Sr3NbSn2O9 (P-3m1)

Sr3NbSn2O9 was modelled from Ba3PbSn2O9 (P-3m1) by replacing Pb by Nb, then replacing Ba by Sr.

Method
We optimised the atoms and lattice with plane-wave r2SCAN in our DFT code, keeping the symmetry. For comparison we relaxed it with the hybrid HSE06 (our DFT code) and PBEsol (our DFT code).

Computing times, on virtual CPUs of a shared AMD EPYC server
Method | k-points | One run
r2SCAN (our DFT code) | 7×7×5 | 61 s on 1 CPU
PBEsol (our DFT code) | 7×7×5 | 29 s on 1 CPU
r2SCAN-L (VASP) | 7×7×5 | not given
r2SCAN (our DFT code, second run) | 7×7×5 | 59 s on 2 CPUs
HISS (our DFT code) | 7×7×5 | 48 s on 8 CPUs
HSE06 (our DFT code) | 7×7×5 | 48 s on 8 CPUs
PBEsol+DMFT (w2dynamics) | 6×6×6 | not given
One run is the wall time to compute the 15-atom cell from scratch, at fixed geometry with those k-points, plus any analysis of its bands, orbitals and charges, which differs between methods. DMFT's k-points and times are for primitive cells, which can have fewer atoms, and one run covers its bands and all the iterations of its loop.

A machine-learned potential finds that this structure, once disturbed, distorts and gains at least 25 meV per atom. HSE06 tends to make a metal's bands too wide and its moments too large, so a GGA is often nearer to measurement. The density of states is a broadened average over interpolated bands, and can be 20% or more from the value at the Fermi level itself. A review of the runs doubts the band gap from PBEsol (our DFT code), r2SCAN (our DFT code), r2SCAN-L (VASP), r2SCAN (our DFT code, second run), HISS (our DFT code) and HSE06 (our DFT code), as a missing or small moment may come from starting with too little spin, or none. A review of the runs doubts the band gap, density of states and highest phonon at Γ from HISS (our DFT code) and HSE06 (our DFT code), as the run may have ended in a false, metastable or unconverged electronic or spin state.

Structure
The crystal is trigonal (P-3m1). Its primitive cell in extended XYZ format, in Å:
15
Lattice="5.7576 0 0 -2.8788 4.9862 0 0 0 7.0302" pbc="T T T"
O 2.879 0 0
O -1.439 2.493 0
O 1.439 2.493 0
O -1.434 4.152 4.661
O 4.313 0.834 2.369
O 0 1.668 4.661
O 2.879 3.318 2.369
O 1.434 4.152 4.661
O 1.445 0.834 2.369
Sn 0 3.324 5.859
Sn 2.879 1.662 1.171
Sr 0 0 0
Sr 0 3.324 2.357
Sr 2.879 1.662 4.674
Nb 0 0 3.515

Stability
At 0 K, r2SCAN finds it unstable, with imaginary vibration at the zone centre (down to 102i cm⁻¹).

Properties
Property | Method and value
Formation energy (eV/atom) | r2SCAN gives −2.604, HSE06 gives −2.387, PBEsol gives −2.439
Volume per atom (Å³) | r2SCAN gives 13.46, HSE06 gives 13.35, PBEsol gives 13.52
Density of states within 0.4 eV of E_F (states/eV per atom) | r2SCAN gives 0.44, HSE06 gives 0.23, PBEsol gives 0.43
Highest phonon at Γ (cm⁻¹) | r2SCAN gives 783, HSE06 gives 803, PBEsol gives 687

It has no band gap in r2SCAN, and the states at the Fermi level are mainly Nb d. It has none in HISS or HSE06 either. Dynamical mean-field theory (PBEsol+DMFT in w2dynamics; U = 3.1 eV and J = 0.48 eV on Nb d; a static U of 8 eV on O p) describes the paramagnet at 600 K. Such results depend on U and J, and a gap is typically 0.6 eV off. The paramagnet is an insulator, whose states are 76% Nb d just below the gap and 72% just above. It has a gap of about 0.3 eV and unscreened d moments of up to 0.9 μB.